Magnetic moments of MnSnF4 (C2/c)

The starting structure is that of SnF2 (C2/c), with the Sn on one of its sites replaced by Mn.

Method
VASP relaxed the atoms and the lattice in PBE+U, with PBE PAW potentials (F, Mn_pv, Sn_d), a 520 eV cutoff, Gaussian smearing of 0.05 eV, U = 3.9 eV on Mn d and 5×5×2 k-points along the computed cell's own vectors. r2SCAN was run once at that geometry, with no U, from the same starting spins. The spins are collinear and spin–orbit coupling is left out, so no moment has an orbital part. An atom's moment is the part within a sphere round it, so the atoms' moments needn't add up to the cell's. In a test, such moments on V to Ni lay typically 0.2 to 0.4 μB from measured ordered moments. In a test, a search of spin orders like the one below ended with antiparallel spins for three in four known antiferromagnets, and with parallel ones for seven in eight ferromagnets.

Computing times, on virtual CPUs of a shared Intel Xeon server
Method | k-points | Work | Runs | Total CPU time
PBE+U (VASP) | 5×5×2 | 1 cell of 24 atoms, relaxed | 6 | 6.9 h
r2SCAN (VASP) | 5×5×2 | 1 cell of 24 atoms, fixed geometry | 1 | 3.2 h
A total includes any relaxation, mostly from another method's geometry, and further runs for band edges, spin states, other properties or references, whose cells and meshes can differ.

The atoms moved far, or the cell changed much in shape, as it relaxed. So its bonds may not be those of the starting structure. The PBE+U formation energy is against the pure elements, each relaxed by the same method but with no U on Mn. It includes the fitted corrections of Wang et al. (2021) that the Materials Project uses: −0.462 eV for each F and −1.668 eV for each Mn. In a test on known compounds, such values lay typically 0.05 eV per atom from measured enthalpies, and over 0.18 in one case of ten. It doesn't show whether the crystal is stable against other compounds.

Structure
The crystal is monoclinic (C2/c). Its 24-atom cell in fractional coordinates:
a, b, c = 6.467, 6.467, 13.998 Å; α, β, γ = 98.25°, 98.25°, 47.89°
F 0.8467 0.029 0.9257
F 0.971 0.1533 0.5743
F 0.1533 0.971 0.0743
F 0.029 0.8467 0.4257
F 0.6409 0.7465 0.5282
F 0.2535 0.3591 0.9718
F 0.3591 0.2535 0.4718
F 0.7465 0.6409 0.0282
F 0.9383 0.5088 0.3039
F 0.4912 0.0617 0.1961
F 0.0617 0.4912 0.6961
F 0.5088 0.9383 0.8039
F 0.1041 0.6716 0.1793
F 0.3284 0.8959 0.3207
F 0.8959 0.3284 0.8207
F 0.6716 0.1041 0.6793
Mn 0.7726 0.9745 0.5374
Mn 0.0255 0.2274 0.9626
Mn 0.2274 0.0255 0.4626
Mn 0.9745 0.7726 0.0374
Sn 0.6931 0.5603 0.6886
Sn 0.4397 0.3069 0.8114
Sn 0.3069 0.4397 0.3114
Sn 0.5603 0.6931 0.1886

Spin moments in μB, in the same order of atoms:
PBE+U: 0.00 0.00 0.00 0.00 −0.01 0.01 0.01 −0.01 0.00 0.00 0.00 0.00 0.02 −0.02 −0.02 0.02 4.66 −4.66 −4.66 4.66 0.00 0.00 0.00 0.00
r2SCAN: 0.00 0.00 0.00 0.00 −0.01 0.01 0.01 −0.01 0.00 0.00 0.00 0.00 0.03 −0.03 −0.03 0.03 4.60 −4.60 −4.60 4.60 −0.01 0.01 0.01 −0.01

Results
Net spin moment of the 24-atom cell: PBE+U gives 0.00 μB, r2SCAN gives 0.00 μB
Formation energy: PBE+U gives −2.691 eV/atom
Volume: PBE+U gives 17.87 Å³ per atom

In PBE+U the state given has antiparallel spins that cancel, and a gap at the computed k-points. Its spins started with sizes of 5 μB on Mn. The crystal was first relaxed from a start with parallel spins, and two other patterns of signs were then tried at that geometry. The lower lay 1 meV per atom of Mn below the first state, so it was relaxed in its turn and is the one given. The first had parallel spins, with a net moment of 20.00 μB for this cell. So small a difference leaves the true order open. The relaxation kept the symmetry of the atoms and their starting spins. Any distortions of under 0.02 Å were then averaged out.